Monoclinic CsRbY2Se4 from first principles

The starting structure is that of RbYS2 (R-3m), with half of the Rb replaced by Cs and S replaced by Se in one ordered arrangement.

How was it computed?
PBE: plane-wave DFT (VASP), gave the structure
r2SCANh: hybrid DFT (VASP), at the PBE geometry
PET-MAD-S 1.6: machine-learned potential, relaxed for itself

Computing times, on virtual CPUs of a shared server
Method | k-points | One run
PBE (VASP) | 6×3×6 | 3 min on 1 CPU
r2SCAN (VASP) | 6×3×6 | 3.9 min on 2 CPUs
r2SCANh (VASP) | 3×2×3 | 2.3 min on 4 CPUs
PET-MAD-S 1.6 | n/a | under 1 s on 1 CPU
One run is the wall time to compute the 8-atom cell from scratch, at fixed geometry with those k-points, plus any analysis of its bands, orbitals and charges, which differs between methods.

The r2SCANh k-mesh misses a band edge, which was reached by a step of 0.09 eV along the PBE bands.

What does the calculation predict?
Property | Method and value
Band gap (eV) | PBE gives 1.91, r2SCANh gives 2.91
Formation energy (eV/atom) | PBE gives −1.746, PET-MAD-S 1.6 gives −2.044
Volume per atom (Å³) | PBE gives 32.16, PET-MAD-S 1.6 gives 31.78
Bulk modulus (GPa) | PBE gives 35, PET-MAD-S 1.6 gives 37
Harmonic-mean hole mass (m_e) | PBE gives 0.45
Shear modulus (GPa) | PBE gives 21, PET-MAD-S 1.6 gives 24

In PBE the gap is indirect; the valence edge is mainly Se p; the conduction edge is mainly Y d.

What is known of its stability?
At 0 K, PBE finds no imaginary vibration at the zone centre.

Where are the atoms?
The crystal is monoclinic (C2/m). Its primitive cell in POSCAR format:
CsRbY2Se4
1.0
0 4.2577 0
-1.113 0 7.2884
8.2844 -2.1288 0.0355
Se Rb Y Cs
4 1 2 1
Direct
0.1537 0.3888 0.3075
0.3435 0.118 0.687
0.6565 0.882 0.313
0.8463 0.6112 0.6925
0.5 0.5 0
0.7488 0.2504 0.4977
0.2512 0.7496 0.5023
0 0 0

Cs has 6 Se at 3.54 to 3.56 Å; Rb has 6 Se at 3.51 to 3.54 Å; Y has 6 Se at 2.90 to 2.92 Å.